Trigonal B7P2N3Sb2 from first principles

This crystal was built from B7P2As3Sb2 (R3m; itself made from BAs by substitution) by replacing As by N.

How was it computed?
The geometry is from r2SCAN (our DFT code, 500 eV cutoff) under symmetry constraints. Values from the hybrid HSE06 (our DFT code) follow a separate relaxation.

Computing times, on virtual CPUs of a shared AMD EPYC server
Method | k-points | One run
r2SCAN (our DFT code) | 11×11×11 | 2.8 min on 1 CPU
SCAN (VASP) | 11×11×11 | not given
HSE06 (our DFT code) | 10×10×10 | 74 s on 16 CPUs
One run is the wall time to compute the 14-atom cell from scratch, at fixed geometry with those k-points, plus any analysis of its bands, orbitals and charges, which differs between methods.

A machine-learned potential finds that this structure, once disturbed, distorts and gains at least 401 meV per atom. The formation energy's elemental references include orthorhombic P. HSE06 tends to make a metal's bands too wide and its moments too large, so a GGA is often nearer to measurement. The density of states is a broadened average over interpolated bands, and can be 20% or more from the value at the Fermi level itself.

Where are the atoms?
The crystal is trigonal (R3m). Its primitive cell in extended XYZ format, in Å:
14
Lattice="0.2716 -2.696 -1.5644 0 0 -3.1288 17.8878 2.7101 1.5644" pbc="T T T"
B 12.297 -0.577 -3.129
B 9.583 0.966 0
B 6.271 -0.276 -1.564
B 4.321 -1.38 -3.129
B 2.15 0.217 0
B 17.507 1.764 0
B 15.549 0.659 -1.564
P 0.226 0.023 0
P 10.41 -0.767 -3.129
N 15.935 1.606 0
N 4.767 -0.427 -1.564
N 2.839 -1.53 -3.129
Sb 13.275 0.43 -1.564
Sb 7.312 0.737 0

What is known of its stability?
At 0 K, r2SCAN finds it unstable, with imaginary vibration at the zone centre (down to 44i cm⁻¹). In r2SCAN it is unstable against its elements.

What does the calculation predict?
Formation energy (eV/atom): r2SCAN gives 0.281, HSE06 gives 0.315
Volume per atom (Å³): r2SCAN gives 10.94, HSE06 gives 10.79
Density of states within 0.4 eV of E_F (states/eV per atom): r2SCAN gives 0.13, HSE06 gives 0.09
Highest phonon at Γ (cm⁻¹): r2SCAN gives 1125

It has no band gap in r2SCAN. It has none in HSE06 either. GAM in the program VASP disagrees on the formation energy, giving 0.542 eV/atom.